Relaxed structures: HgZnSTe

Biaxial strain was applied to HgZnSTe in the (0001) plane. Positive strain is tensile. Indices refer to the conventional cell of the ordered crystal (P3m1). The atoms and the rest of the lattice relaxed, so that the only stress is the imposed one.

HgZnSTe (P3m1), relaxed in r2SCAN (VASP):
{"group": "P3m1", "cell": {"a": 4.263, "c": 13.879}, "sites": [["Hg", "1b", "1/3", "2/3", 0.2617], ["Hg", "1c", "2/3", "1/3", 0.5076], ["S", "1a", 0, 0, 0.5678], ["S", "1c", "2/3", "1/3", 0.3234], ["Te", "1b", "1/3", "2/3", 0.0585], ["Te", "1c", "2/3", "1/3", 0.803], ["Zn", "1a", 0, 0, 0.7355], ["Zn", "1c", "2/3", "1/3", 0.9926]]}

HgZnSTe (P3m1), relaxed in revPBE (SIESTA):
{"group": "P3m1", "cell": {"a": 4.385, "c": 14.194}, "sites": [["Hg", "1b", "1/3", "2/3", 0.2656], ["Hg", "1c", "2/3", "1/3", 0.5086], ["S", "1a", 0, 0, 0.5643], ["S", "1c", "2/3", "1/3", 0.3236], ["Te", "1b", "1/3", "2/3", 0.0608], ["Te", "1c", "2/3", "1/3", 0.8016], ["Zn", "1a", 0, 0, 0.7325], ["Zn", "1c", "2/3", "1/3", 0.993]]}

HgZnSTe (P3m1), -0.75% biaxial strain in the (0001) plane, relaxed in r2SCAN (VASP):
{"group": "P3m1", "cell": {"a": 4.231, "c": 13.951}, "sites": [["Hg", "1b", "1/3", "2/3", 0.2607], ["Hg", "1c", "2/3", "1/3", 0.507], ["S", "1a", 0, 0, 0.5686], ["S", "1c", "2/3", "1/3", 0.324], ["Te", "1b", "1/3", "2/3", 0.0589], ["Te", "1c", "2/3", "1/3", 0.8036], ["Zn", "1a", 0, 0, 0.7353], ["Zn", "1c", "2/3", "1/3", 0.9919]]}

HgZnSTe (P3m1), -0.75% biaxial strain in the (0001) plane, relaxed in PBEsol (Quantum ESPRESSO):
{"group": "P3m1", "cell": {"a": 4.195, "c": 13.854}, "sites": [["Hg", "1b", "1/3", "2/3", 0.2625], ["Hg", "1c", "2/3", "1/3", 0.5071], ["S", "1a", 0, 0, 0.5673], ["S", "1c", "2/3", "1/3", 0.3241], ["Te", "1b", "1/3", "2/3", 0.0597], ["Te", "1c", "2/3", "1/3", 0.8033], ["Zn", "1a", 0, 0, 0.7341], ["Zn", "1c", "2/3", "1/3", 0.9918]]}

HgZnSTe (P3m1), -0.75% biaxial strain in the (0001) plane, relaxed in revPBE (SIESTA):
{"group": "P3m1", "cell": {"a": 4.352, "c": 14.272}, "sites": [["Hg", "1b", "1/3", "2/3", 0.2647], ["Hg", "1c", "2/3", "1/3", 0.5079], ["S", "1a", 0, 0, 0.5651], ["S", "1c", "2/3", "1/3", 0.3241], ["Te", "1b", "1/3", "2/3", 0.0612], ["Te", "1c", "2/3", "1/3", 0.8024], ["Zn", "1a", 0, 0, 0.7323], ["Zn", "1c", "2/3", "1/3", 0.9924]]}

HgZnSTe (P3m1), +0.75% biaxial strain in the (0001) plane, relaxed in r2SCAN (VASP):
{"group": "P3m1", "cell": {"a": 4.295, "c": 13.808}, "sites": [["Hg", "1b", "1/3", "2/3", 0.2626], ["Hg", "1c", "2/3", "1/3", 0.5082], ["S", "1a", 0, 0, 0.5669], ["S", "1c", "2/3", "1/3", 0.3228], ["Te", "1b", "1/3", "2/3", 0.0581], ["Te", "1c", "2/3", "1/3", 0.8024], ["Zn", "1a", 0, 0, 0.7357], ["Zn", "1c", "2/3", "1/3", 0.9934]]}

HgZnSTe (P3m1), +0.75% biaxial strain in the (0001) plane, relaxed in PBEsol (Quantum ESPRESSO):
{"group": "P3m1", "cell": {"a": 4.259, "c": 13.703}, "sites": [["Hg", "1b", "1/3", "2/3", 0.2644], ["Hg", "1c", "2/3", "1/3", 0.5086], ["S", "1a", 0, 0, 0.5657], ["S", "1c", "2/3", "1/3", 0.3229], ["Te", "1b", "1/3", "2/3", 0.0587], ["Te", "1c", "2/3", "1/3", 0.802], ["Zn", "1a", 0, 0, 0.7347], ["Zn", "1c", "2/3", "1/3", 0.9931]]}

HgZnSTe (P3m1), +0.75% biaxial strain in the (0001) plane, relaxed in revPBE (SIESTA):
{"group": "P3m1", "cell": {"a": 4.418, "c": 14.123}, "sites": [["Hg", "1b", "1/3", "2/3", 0.2665], ["Hg", "1c", "2/3", "1/3", 0.5091], ["S", "1a", 0, 0, 0.5636], ["S", "1c", "2/3", "1/3", 0.3231], ["Te", "1b", "1/3", "2/3", 0.0604], ["Te", "1c", "2/3", "1/3", 0.8011], ["Zn", "1a", 0, 0, 0.7327], ["Zn", "1c", "2/3", "1/3", 0.9936]]}

HgZnSTe (P3m1), +1.5% biaxial strain in the (0001) plane, relaxed in r2SCAN (VASP):
{"group": "P3m1", "cell": {"a": 4.327, "c": 13.74}, "sites": [["Hg", "1b", "1/3", "2/3", 0.2635], ["Hg", "1c", "2/3", "1/3", 0.5088], ["S", "1a", 0, 0, 0.5662], ["S", "1c", "2/3", "1/3", 0.3223], ["Te", "1b", "1/3", "2/3", 0.0577], ["Te", "1c", "2/3", "1/3", 0.8018], ["Zn", "1a", 0, 0, 0.7358], ["Zn", "1c", "2/3", "1/3", 0.9939]]}

HgZnSTe (P3m1), +1.5% biaxial strain in the (0001) plane, relaxed in PBEsol (Quantum ESPRESSO):
{"group": "P3m1", "cell": {"a": 4.29, "c": 13.631}, "sites": [["Hg", "1b", "1/3", "2/3", 0.2653], ["Hg", "1c", "2/3", "1/3", 0.5092], ["S", "1a", 0, 0, 0.5649], ["S", "1c", "2/3", "1/3", 0.3224], ["Te", "1b", "1/3", "2/3", 0.0581], ["Te", "1c", "2/3", "1/3", 0.8013], ["Zn", "1a", 0, 0, 0.735], ["Zn", "1c", "2/3", "1/3", 0.9937]]}

HgZnSTe (P3m1), +1.5% biaxial strain in the (0001) plane, relaxed in revPBE (SIESTA):
{"group": "P3m1", "cell": {"a": 4.451, "c": 14.047}, "sites": [["Hg", "1b", "1/3", "2/3", 0.2674], ["Hg", "1c", "2/3", "1/3", 0.5097], ["S", "1a", 0, 0, 0.5628], ["S", "1c", "2/3", "1/3", 0.3226], ["Te", "1b", "1/3", "2/3", 0.06], ["Te", "1c", "2/3", "1/3", 0.8003], ["Zn", "1a", 0, 0, 0.7329], ["Zn", "1c", "2/3", "1/3", 0.9942]]}

HgZnSTe (P3m1), +1.5% biaxial strain in the (0001) plane, other dimensions held, relaxed in r2SCAN (VASP):
{"group": "P3m1", "cell": {"a": 4.327, "c": 13.879}, "sites": [["Hg", "1b", "1/3", "2/3", 0.2627], ["Hg", "1c", "2/3", "1/3", 0.5082], ["S", "1a", 0, 0, 0.567], ["S", "1c", "2/3", "1/3", 0.3229], ["Te", "1b", "1/3", "2/3", 0.0579], ["Te", "1c", "2/3", "1/3", 0.8023], ["Zn", "1a", 0, 0, 0.7357], ["Zn", "1c", "2/3", "1/3", 0.9934]]}

HgZnSTe (P3m1), +1.5% biaxial strain in the (0001) plane, other dimensions held, relaxed in PBEsol (Quantum ESPRESSO):
{"group": "P3m1", "cell": {"a": 4.29, "c": 13.777}, "sites": [["Hg", "1b", "1/3", "2/3", 0.2645], ["Hg", "1c", "2/3", "1/3", 0.5086], ["S", "1a", 0, 0, 0.5658], ["S", "1c", "2/3", "1/3", 0.323], ["Te", "1b", "1/3", "2/3", 0.0585], ["Te", "1c", "2/3", "1/3", 0.8018], ["Zn", "1a", 0, 0, 0.7347], ["Zn", "1c", "2/3", "1/3", 0.9931]]}

HgZnSTe (P3m1), +1.5% biaxial strain in the (0001) plane, other dimensions held, relaxed in revPBE (SIESTA):
{"group": "P3m1", "cell": {"a": 4.451, "c": 14.201}, "sites": [["Hg", "1b", "1/3", "2/3", 0.2664], ["Hg", "1c", "2/3", "1/3", 0.509], ["S", "1a", 0, 0, 0.5638], ["S", "1c", "2/3", "1/3", 0.3232], ["Te", "1b", "1/3", "2/3", 0.06], ["Te", "1c", "2/3", "1/3", 0.8011], ["Zn", "1a", 0, 0, 0.7329], ["Zn", "1c", "2/3", "1/3", 0.9936]]}
